Sc7BiO4S8 (I4mm)

This crystal was modelled from Bi2OS2 (P4/nmm) by replacing 87.5% of the Bi by Sc in an ordered pattern.

Method
r2SCAN+D3(BJ): meta-GGA DFT (VASP), gave the structure
rev-vdW-DF2: plane-wave DFT (VASP), relaxed for itself

Computing times, on virtual CPUs of a shared Intel Xeon server
Method | k-points | One run
r2SCAN+D3(BJ) (VASP) | 6×6×6 | 4.5 min on 8 CPUs
rev-vdW-DF2 (VASP) | 6×6×6 | 3.3 min on 8 CPUs
One run is the wall time to compute the 20-atom cell from scratch, at fixed geometry with those k-points, plus any analysis of its bands, orbitals and charges, which differs between methods.

The formation energy's elemental references include the S8 molecule. The density of states is a broadened average over interpolated bands, and can be 20% or more from the value at the Fermi level itself.

Structure
{"space_group": "I4mm (No. 107)", "abc_angstrom": [5.188, 5.188, 26.114], "angles": [90, 90, 90], "sites": [["O", "8c", 0.2463, 0.2463, 0.2524], ["S", "4b", 0, 0.5, 0.4542], ["S", "2a", 0, 0, 0.0449], ["S", "2a", 0, 0, 0.545], ["S", "4b", 0, 0.5, 0.1495], ["S", "2a", 0, 0, 0.8489], ["S", "2a", 0, 0, 0.3493], ["Sc", "4b", 0, 0.5, 0.2915], ["Sc", "2a", 0, 0, 0.2137], ["Bi", "2a", 0, 0, 0.7013], ["Sc", "4b", 0, 0.5, 0.0598], ["Sc", "2a", 0, 0, 0.9384], ["Sc", "2a", 0, 0, 0.4388]]}

Properties
Method | Formation energy (eV/atom) | Volume per atom (Å³) | Density of states within 0.4 eV of E_F (states/eV per atom)
r2SCAN+D3(BJ) | −2.447 | 17.57 | 0.10
rev-vdW-DF2 | −2.300 | 17.65 | 0.17

It has no band gap in r2SCAN+D3(BJ), and the states at the Fermi level are mainly S p and Sc d.

Stability
Its r2SCAN+D3(BJ) energy of mixing from Bi2OS2 and Sc2OS2 in the P4/nmm structure is +41 meV/atom.